Crystal record: KEuFe4As4 (P4/mmm)

The starting structure is that of RbCaFe4As4 (P4/mmm), with Ca replaced by Eu, and Rb replaced by K.

Method
VASP relaxed the atoms and the lattice in PBE+U, with PBE PAW potentials (K_sv, Fe_pv, As, Eu), a 520 eV cutoff, Gaussian smearing of 0.1 eV, U = 6 eV on Eu f and 7×7×2 k-points along the computed cell's own vectors. The spins are collinear and spin–orbit coupling is left out, so no moment has an orbital part. An atom's moment is the part within a sphere round it, so the atoms' moments needn't add up to the cell's. In a test, such moments on V to Ni lay typically 0.2 to 0.4 μB from measured ordered moments. In a test, a search of spin orders like the one below ended with antiparallel spins for three in four known antiferromagnets, and with parallel ones for seven in eight ferromagnets.

Computing times, on virtual CPUs of a shared server
Method | k-points | Work | Runs | Total CPU time
PBE+U (VASP) | 7×7×2 | 1 cell of 10 atoms, relaxed | 14 | 5.3 h
A total includes any relaxation, mostly from another method's geometry, and further runs for band edges, spin states, other properties or references, whose cells and meshes can differ.

The PBE+U formation energy is against the pure elements, each relaxed by the same method, and has no fitted corrections. In a test on known compounds, such values lay typically 0.05 eV per atom from measured enthalpies, and over 0.18 in one case of ten. It doesn't show whether the crystal is stable against other compounds.

Structure
The crystal is tetragonal (P4/mmm). Its 10-atom cell in JSON:
{"lattice_angstrom": [[3.9349, 0.0, 0.0], [0.0, 3.9349, 0.0], [0.0, 0.0, 12.6358]], "species": ["K", "Fe", "Fe", "Fe", "Fe", "As", "As", "As", "As", "Eu"], "fractional": [[0.5, 0.5, 0.5], [0.5, 0.0, 0.7685], [0.0, 0.5, 0.7685], [0.5, 0.0, 0.2315], [0.0, 0.5, 0.2315], [0.0, 0.0, 0.6653], [0.0, 0.0, 0.3347], [0.5, 0.5, 0.8684], [0.5, 0.5, 0.1316], [0.0, 0.0, 0.0]]}

Spin moments in μB, in the same order of atoms:
PBE+U: 0.00 1.60 −1.64 −1.64 1.60 0.00 0.00 −0.02 −0.02 6.73

Results
Property | Method and value
Net spin moment of the 10-atom cell | PBE+U gives 6.99 μB
Formation energy | PBE+U gives −0.424 eV/atom
Volume | PBE+U gives 19.56 Å³ per atom

In PBE+U the state given has antiparallel spins that don't cancel, and no gap or one of under 0.1 eV. Its spins started with sizes of 3 μB on Fe and 7 μB on Eu. The crystal was first relaxed from a start with the spin of Eu opposed to those of the 3d metals, and two other patterns of signs were then tried at that geometry. The lower lay 11 meV per atom of Eu or Fe below the first state, so it was relaxed in its turn and is the one given. The first had antiparallel spins that don't cancel, with a net moment of 5.75 μB for this cell. An order that wasn't tried may lie lower. The relaxation kept the symmetry of the atoms and their starting spins. Any distortions of under 0.02 Å were then averaged out.